Relaxed structures: Ta5NbC3N3

One point defect at a time was put into Ta5NbC3N3: N vacancy (next to 5 Ta); C-on-N antisite (next to 5 Ta). The perfect cell has 36 atoms. Its lattice was held, and the atoms relaxed.

A neutral N vacancy (next to 5 Ta) in Ta5NbC3N3 (Imm2), 36-atom cell, relaxed in PBEsol (VASP):
35
Lattice="-5.8486 0 0 0 -9.058 0 2.9243 -4.529 7.883" pbc="T T T"
Nb -2.924 -9.058 0.028
Ta 0 -9.058 0.011
Ta -4.393 -6.036 0.004
Ta -1.456 -6.036 0.004
Ta -4.393 -3.022 0.004
Ta -1.456 -3.022 0.004
N -2.924 -4.529 0.587
C 0 -4.529 0.561
N -2.924 -7.25 1.03
N -2.924 -1.808 1.03
C 0 -7.267 1.067
C 0 -1.791 1.067
Ta -4.353 -7.525 2.618
Ta -1.496 -7.525 2.618
Ta -2.924 -4.529 2.62
Nb 0 -4.529 2.65
Ta -4.353 -1.533 2.618
Ta -1.496 -1.533 2.618
C -2.924 -9.058 3.102
N 0 -6.371 3.688
C -2.924 -6.318 3.674
C -2.924 -2.74 3.674
N 0 -2.687 3.688
Ta 0 -9.058 5.129
Nb -2.924 -9.058 5.223
Ta -1.458 -12.073 5.27
Ta 1.458 -12.073 5.27
Ta -1.458 -6.043 5.27
Ta 1.458 -6.043 5.27
N -2.924 -4.529 5.848
C 0 -4.529 5.812
N -2.924 -10.833 6.292
C 0 -10.762 6.262
C 0 -7.354 6.262
N -2.924 -7.283 6.292

A neutral C-on-N antisite (next to 5 Ta) in Ta5NbC3N3 (Imm2), 36-atom cell, relaxed in PBEsol (VASP):
36
Lattice="-5.8486 0 0 0 -9.058 0 2.9243 -4.529 7.883" pbc="T T T"
Nb -2.924 -9.058 0.029
Ta 0 -9.058 0.051
C 0 -4.529 0.515
N -2.924 -4.529 0.567
N -2.924 -7.245 1.038
C 0 -7.222 1.043
N -2.924 -1.813 1.038
C 0 -1.836 1.043
Ta -4.386 -7.535 2.628
Ta -1.462 -7.535 2.628
Ta -2.924 -4.529 2.612
Nb 0 -4.529 2.623
Ta -4.386 -1.523 2.628
Ta -1.462 -1.523 2.628
C -2.924 -9.058 3.125
C 0 -9.058 3.13
C -2.924 -6.299 3.681
N 0 -6.301 3.677
C -2.924 -2.759 3.681
N 0 -2.757 3.677
Nb -2.924 -9.058 5.237
Ta 0 -9.058 5.224
Ta -1.458 -6.033 5.263
Ta 1.458 -6.033 5.263
Ta -1.458 -3.025 5.263
Ta 1.458 -3.025 5.263
C 0 -4.529 5.821
N -2.924 -4.529 5.889
N -2.924 -10.848 6.288
C 0 -10.843 6.286
N -2.924 -7.268 6.288
C 0 -7.273 6.286
Ta -1.466 -10.559 7.87
Ta 1.466 -10.559 7.87
Ta -1.466 -7.557 7.87
Ta 1.466 -7.557 7.87
